Relaxed structures: CaAgBi

In CaAgBi, every Ag atom was replaced by Li or Au. Each began in the structure of CaAgBi, and the atoms and the lattice relaxed within its symmetry.

CaAgBi (P63/mmc), unstable to distortion according to a learned potential, relaxed in r2SCAN (our DFT code):
{"group": "P6_3/mmc", "cell": {"a": 4.839, "c": 8.085}, "sites": [["Ag", "2c", "1/3", "2/3", 0.25], ["Bi", "2d", "1/3", "2/3", 0.75], ["Ca", "2a", 0, 0, 0]]}

CaAgBi (P63/mmc), unstable to distortion according to a learned potential, relaxed in PBEsol (VASP):
{"group": "P6_3/mmc", "cell": {"a": 4.807, "c": 7.844}, "sites": [["Ag", "2c", "1/3", "2/3", 0.25], ["Bi", "2d", "1/3", "2/3", 0.75], ["Ca", "2a", 0, 0, 0]]}

CaAgBi (P63/mmc), unstable to distortion according to a learned potential, relaxed in AM05 (Quantum ESPRESSO):
{"group": "P6_3/mmc", "cell": {"a": 4.814, "c": 7.881}, "sites": [["Ag", "2c", "1/3", "2/3", 0.25], ["Bi", "2d", "1/3", "2/3", 0.75], ["Ca", "2a", 0, 0, 0]]}

CaAgBi (P63/mmc), unstable to distortion according to a learned potential, relaxed in r2SCAN+SOC (our DFT code):
{"group": "P6_3/mmc", "cell": {"a": 4.845, "c": 8.048}, "sites": [["Ag", "2c", "1/3", "2/3", 0.25], ["Bi", "2d", "1/3", "2/3", 0.75], ["Ca", "2a", 0, 0, 0]]}

CaAgBi (P63/mmc), unstable to distortion according to a learned potential, relaxed in rMS-RPBEl (VASP):
{"group": "P6_3/mmc", "cell": {"a": 4.852, "c": 8.263}, "sites": [["Ag", "2c", "1/3", "2/3", 0.25], ["Bi", "2d", "1/3", "2/3", 0.75], ["Ca", "2a", 0, 0, 0]]}

CaAgBi (P63/mmc), unstable to distortion according to a learned potential, relaxed in rev-vdW-DF2 (CP2K):
{"group": "P6_3/mmc", "cell": {"a": 4.907, "c": 7.958}, "sites": [["Ag", "2c", "1/3", "2/3", 0.25], ["Bi", "2d", "1/3", "2/3", 0.75], ["Ca", "2a", 0, 0, 0]]}

CaLiBi (P63/mmc), unstable to distortion according to a learned potential, relaxed in AM05 (Quantum ESPRESSO):
{"group": "P6_3/mmc", "cell": {"a": 4.794, "c": 7.682}, "sites": [["Bi", "2d", "1/3", "2/3", 0.75], ["Ca", "2a", 0, 0, 0], ["Li", "2c", "1/3", "2/3", 0.25]]}

CaLiBi (P63/mmc), unstable to distortion according to a learned potential, relaxed in r2SCAN+SOC (our DFT code):
{"group": "P6_3/mmc", "cell": {"a": 4.777, "c": 7.914}, "sites": [["Bi", "2d", "1/3", "2/3", 0.75], ["Ca", "2a", 0, 0, 0], ["Li", "2c", "1/3", "2/3", 0.25]]}

CaLiBi (P63/mmc), unstable to distortion according to a learned potential, relaxed in rMS-RPBEl (VASP):
{"group": "P6_3/mmc", "cell": {"a": 4.854, "c": 7.932}, "sites": [["Bi", "2d", "1/3", "2/3", 0.75], ["Ca", "2a", 0, 0, 0], ["Li", "2c", "1/3", "2/3", 0.25]]}

CaLiBi (P63/mmc), unstable to distortion according to a learned potential, relaxed in rev-vdW-DF2 (CP2K):
{"group": "P6_3/mmc", "cell": {"a": 4.825, "c": 7.886}, "sites": [["Bi", "2d", "1/3", "2/3", 0.75], ["Ca", "2a", 0, 0, 0], ["Li", "2c", "1/3", "2/3", 0.25]]}

CaAuBi (P63/mmc), unstable to distortion according to a learned potential, relaxed in PBEsol (VASP):
{"group": "P6_3/mmc", "cell": {"a": 4.763, "c": 8.046}, "sites": [["Au", "2c", "1/3", "2/3", 0.25], ["Bi", "2d", "1/3", "2/3", 0.75], ["Ca", "2a", 0, 0, 0]]}

CaAuBi (P63/mmc), unstable to distortion according to a learned potential, relaxed in AM05 (Quantum ESPRESSO):
{"group": "P6_3/mmc", "cell": {"a": 4.768, "c": 8.091}, "sites": [["Au", "2c", "1/3", "2/3", 0.25], ["Bi", "2d", "1/3", "2/3", 0.75], ["Ca", "2a", 0, 0, 0]]}

CaAuBi (P63/mmc), unstable to distortion according to a learned potential, relaxed in r2SCAN+SOC (our DFT code):
{"group": "P6_3/mmc", "cell": {"a": 4.783, "c": 8.229}, "sites": [["Au", "2c", "1/3", "2/3", 0.25], ["Bi", "2d", "1/3", "2/3", 0.75], ["Ca", "2a", 0, 0, 0]]}

CaAuBi (P63/mmc), unstable to distortion according to a learned potential, relaxed in rMS-RPBEl (VASP):
{"group": "P6_3/mmc", "cell": {"a": 4.791, "c": 8.434}, "sites": [["Au", "2c", "1/3", "2/3", 0.25], ["Bi", "2d", "1/3", "2/3", 0.75], ["Ca", "2a", 0, 0, 0]]}

CaAuBi (P63/mmc), unstable to distortion according to a learned potential, relaxed in rev-vdW-DF2 (CP2K):
{"group": "P6_3/mmc", "cell": {"a": 4.844, "c": 8.192}, "sites": [["Au", "2c", "1/3", "2/3", 0.25], ["Bi", "2d", "1/3", "2/3", 0.75], ["Ca", "2a", 0, 0, 0]]}

CaAuBi (P63/mmc), held on the lattice of CaAgBi, relaxed in r2SCAN (our DFT code):
{"group": "P6_3/mmc", "cell": {"a": 4.839, "c": 8.085}, "sites": [["Au", "2c", "1/3", "2/3", 0.25], ["Bi", "2d", "1/3", "2/3", 0.75], ["Ca", "2a", 0, 0, 0]]}

CaAuBi (P63/mmc), held on the lattice of CaAgBi, relaxed in PBEsol (VASP):
{"group": "P6_3/mmc", "cell": {"a": 4.808, "c": 7.843}, "sites": [["Au", "2c", "1/3", "2/3", 0.25], ["Bi", "2d", "1/3", "2/3", 0.75], ["Ca", "2a", 0, 0, 0]]}

CaAuBi (P63/mmc), held on the lattice of CaAgBi, relaxed in AM05 (Quantum ESPRESSO):
{"group": "P6_3/mmc", "cell": {"a": 4.814, "c": 7.882}, "sites": [["Au", "2c", "1/3", "2/3", 0.25], ["Bi", "2d", "1/3", "2/3", 0.75], ["Ca", "2a", 0, 0, 0]]}

CaAuBi (P63/mmc), held on the lattice of CaAgBi, relaxed in r2SCAN+SOC (our DFT code):
{"group": "P6_3/mmc", "cell": {"a": 4.845, "c": 8.048}, "sites": [["Au", "2c", "1/3", "2/3", 0.25], ["Bi", "2d", "1/3", "2/3", 0.75], ["Ca", "2a", 0, 0, 0]]}

CaAuBi (P63/mmc), held on the lattice of CaAgBi, relaxed in rMS-RPBEl (VASP):
{"group": "P6_3/mmc", "cell": {"a": 4.852, "c": 8.263}, "sites": [["Au", "2c", "1/3", "2/3", 0.25], ["Bi", "2d", "1/3", "2/3", 0.75], ["Ca", "2a", 0, 0, 0]]}

CaAuBi (P63/mmc), held on the lattice of CaAgBi, relaxed in rev-vdW-DF2 (CP2K):
{"group": "P6_3/mmc", "cell": {"a": 4.908, "c": 7.958}, "sites": [["Au", "2c", "1/3", "2/3", 0.25], ["Bi", "2d", "1/3", "2/3", 0.75], ["Ca", "2a", 0, 0, 0]]}
